Trigonal MoFeGaC from first principles

This crystal was built from MoMnGaC (P-3m1) by replacing Mn by Fe.

We optimised the atoms and lattice with plane-wave r2SCAN in our DFT code, keeping the symmetry. For comparison we relaxed it with the hybrid HISS (our DFT code), PBEsol (our DFT code) and the machine-learned potential PET-OMat-S.

Computing times, on virtual CPUs of a shared AMD EPYC server
Method | k-points | One run
r2SCAN (our DFT code) | 16×16×3 | 81 s on 1 CPU
PBEsol (our DFT code) | 16×16×3 | 72 s on 1 CPU
r2SCAN+SOC (VASP) | 16×16×3 | not given
r2SCAN (our DFT code, second run) | 16×16×3 | 58 s on 1 CPU
rMGGAC (VASP) | 16×16×3 | not given
HISS (our DFT code) | 13×13×3 | 78 s on 12 CPUs
PET-OMat-S | n/a | under 1 s on 1 CPU
One run is the wall time to compute the 8-atom cell from scratch, at fixed geometry with those k-points, plus any analysis of its bands, orbitals and charges, which differs between methods.

r2SCAN tends to overstate a metal's moments. The formation energy's elemental references include diamond-cubic C. HISS tends to make a metal's bands too wide and its moments too large, so a GGA is often nearer to measurement. HISS is a doubly range-separated hybrid on PBE, with exact exchange only at middle range. The density of states is a broadened average over interpolated bands, and can be 20% or more from the value at the Fermi level itself. The spins were started parallel, and another order may lie lower.

Property | r2SCAN | HISS | PBEsol | PET-OMat-S
Formation energy (eV/atom) | −0.006 | n/a | −0.146 | −0.083
Spin moment per atom (μB) | 0.35 | 0.66 | 0.29 | n/a
Volume per atom (Å³) | 11.88 | n/a | 11.67 | 12.12
Bulk modulus (GPa) | 193 | n/a | 204 | 167
Density of states at E_F (states/eV per atom) | 0.56 | 0.25 | 0.62 | n/a
Shear modulus (GPa) | 78 | n/a | 90 | 77
Debye temperature from elasticity (K) | 453 | n/a | 484 | 450
Highest phonon at Γ (cm⁻¹) | n/a | n/a | 683 | 646

It has no band gap in r2SCAN, and the states at the Fermi level are mainly Fe d and Mo d. It has none in HISS either. LDA in the program GPAW has no result, as it didn't converge within the allowed steps.

At 0 K, PBEsol finds no imaginary vibration at the zone centre.

The crystal is trigonal, P-3m1 (No. 164), with a = 2.948 Å, c = 12.630 Å. Its sites are C 1a (0, 0, 0), 1b (0, 0, 1/2); Fe 2d (1/3, 2/3, 0.4249); Ga 2d (2/3, 1/3, 0.2685); Mo 2d (1/3, 2/3, 0.0984).